Computed properties of Hf4CP3 (Pmmm)

Hf4CP3 was modelled from Hf4CN3 (Pmmm; itself made from HfN by substitution) by replacing N by P.

Method
VASP relaxed the cell in PBE, with PBE PAW potentials (C, P, Hf_pv), a 520 eV cutoff, Gaussian smearing of 0.1 eV. A copy was also relaxed with the machine-learned potential MACE-MPA-0.

Computing times, on virtual CPUs of a shared server
Method | k-points | One run
PBE (VASP) | 11×8×5 | 4.4 min on 1 CPU
rSCAN (VASP) | 11×8×5 | 2.7 min on 6 CPUs
MACE-MPA-0 | n/a | under 1 s on 1 CPU
One run is the wall time to compute the 8-atom cell from scratch, at fixed geometry with those k-points, plus any analysis of its bands, orbitals and charges, which differs between methods.

The density of states is a broadened average over interpolated bands, and can be 20% or more from the value at the Fermi level itself. The formation energy's elemental references include diamond-cubic C and orthorhombic P.

Structure
The crystal is orthorhombic (Pmmm). Its primitive cell in fractional coordinates:
a, b, c = 3.543, 5.118, 7.345 Å; α, β, γ = 90°, 90°, 90°
C 0.5 0 0
P 0 0.5 0.7501
P 0 0.5 0.2499
P 0.5 0 0.5
Hf 0 0 0.2119
Hf 0.5 0.5 0.5
Hf 0 0 0.7881
Hf 0.5 0.5 0

Properties
Method | Formation energy (eV/atom) | Volume per atom (Å³) | Bulk modulus (GPa) | Density of states at E_F (states/eV per atom)
PBE | −1.101 | 16.65 | n/a | 0.37
MACE-MPA-0 | −1.128 | 16.39 | 150 | n/a

It has no band gap in PBE, and the states at the Fermi level are mainly Hf d.

Stability
At 0 K, MACE-MPA-0 finds it unstable, with imaginary vibration in a supercell of 32 atoms (down to 32i cm⁻¹).